Crystal record: Ba2SrS3 (Immm)

The starting structure is a calculated one from the Alexandria database (agm005648969).

How was it computed?
HSE06: hybrid DFT (our DFT code), gave the structure
r2SCAN: meta-GGA DFT (our DFT code), relaxed for itself
HSEsol+SOC: hybrid DFT (our DFT code), at the HSE06 geometry
PET-MAD-S 1.6: machine-learned potential, relaxed for itself

Computing times, on virtual CPUs of a shared AMD EPYC server
Method | k-points | One run
HSE06 (our DFT code) | 6×6×6 | 55 s on 4 CPUs
HSE06 (VASP) | 4×4×4 | not given
r2SCAN (our DFT code) | 6×6×6 | 40 s on 1 CPU
r2SCAN+D4 (VASP) | 6×6×6 | not given
HSEsol+SOC (our DFT code) | 4×4×4 | 2.6 min on 4 CPUs
PET-MAD-S 1.6 | n/a | under 1 s on 1 CPU
One run is the wall time to compute the 6-atom cell from scratch, at fixed geometry with those k-points, plus any analysis of its bands, orbitals and charges, which differs between methods. Semilocal runs correct the energies, forces and stresses of HSE06 (VASP) and HSEsol+SOC (our DFT code) for a coarse k-mesh, and a single run's time leaves them out.

The formation energy's elemental references include the S8 molecule. HSEsol is HSE06's screened hybrid on PBEsol in place of PBE.

What does the calculation predict?
Property | Method and value
Band gap (eV) | HSE06 gives 3.19, r2SCAN gives 2.65, HSEsol+SOC gives 3.03
Formation energy (eV/atom) | HSE06 gives −2.308, r2SCAN gives −2.445, PET-MAD-S 1.6 gives −2.476
Volume per atom (Å³) | HSE06 gives 31.11, r2SCAN gives 31.31, PET-MAD-S 1.6 gives 31.26
Bulk modulus (GPa) | PET-MAD-S 1.6 gives 47
Harmonic-mean hole mass (m_e) | r2SCAN gives 0.61, HSEsol+SOC gives 0.56
Shear modulus (GPa) | PET-MAD-S 1.6 gives 30

In HSE06 the gap is indirect; the valence edge is mainly S p; the conduction edge is mainly Ba d and Sr d.

What is known of its stability?
At 0 K, PBEsol in our DFT code finds no imaginary vibration at the zone centre.

Where are the atoms?
The crystal is orthorhombic (Immm). Its primitive cell in POSCAR format:
Ba2SrS3
1.0
-4.4357 0 0
0 6.3029 0
2.2178 -3.1515 -6.6756
S Sr Ba
3 1 2
Direct
0 0.5 0
0.3417 0.8417 0.6834
0.6583 0.1583 0.3166
0 0 0
0.6668 0.6668 0.3337
0.3332 0.3332 0.6663

Ba has 6 S at 3.14 to 3.22 Å; Sr has 6 S at 3.06 to 3.15 Å.